Relaxed structures: CuCo2O4

Biaxial strain was applied to CuCo2O4 in the (001) plane. Positive strain is tensile. Indices refer to the conventional cell of the ordered crystal (Fd-3m). The atoms and the rest of the lattice relaxed, so that the only stress is the imposed one.

CuCo2O4 (Fd-3m), spin-polarized, relaxed in PBE (VASP):
{"group": "Fd-3m", "origin": 2, "cell": {"a": 8.124}, "sites": [["Co", "16c", 0, 0, 0], ["Cu", "8b", 0.125, 0.125, 0.625], ["O", "32e", 0.0149, 0.0149, 0.2351]]}

CuCo2O4 (Fd-3m), -0.8% biaxial strain in the (001) plane, spin-polarized, relaxed in PBE (VASP):
{"group": "I4_1/amd", "origin": 2, "cell": {"a": 5.699, "c": 8.215}, "sites": [["Co", "8c", 0, 0, 0], ["Cu", "4b", 0, 0.25, 0.375], ["O", "16h", 0, 0.0273, 0.7672]]}

CuCo2O4 (Fd-3m), +0.8% biaxial strain in the (001) plane, spin-polarized, relaxed in PBE (VASP):
{"group": "I4_1/amd", "origin": 2, "cell": {"a": 5.791, "c": 8.028}, "sites": [["Co", "8c", 0, 0, 0], ["Cu", "4b", 0, 0.25, 0.375], ["O", "16h", 0, 0.0324, 0.7626]]}

CuCo2O4 (Fd-3m), +1.6% biaxial strain in the (001) plane, spin-polarized, relaxed in PBE (VASP):
{"group": "I4_1/amd", "origin": 2, "cell": {"a": 5.837, "c": 7.932}, "sites": [["Co", "8c", 0, 0, 0], ["Cu", "4b", 0, 0.25, 0.375], ["O", "16h", 0, 0.0348, 0.7601]]}

CuCo2O4 (Fd-3m), +1.6% biaxial strain in the (001) plane, other dimensions held, spin-polarized, relaxed in PBE (VASP):
{"group": "I4_1/amd", "origin": 2, "cell": {"a": 5.837, "c": 8.124}, "sites": [["Co", "8c", 0, 0, 0], ["Cu", "4b", 0, 0.25, 0.375], ["O", "16h", 0, 0.0329, 0.7637]]}
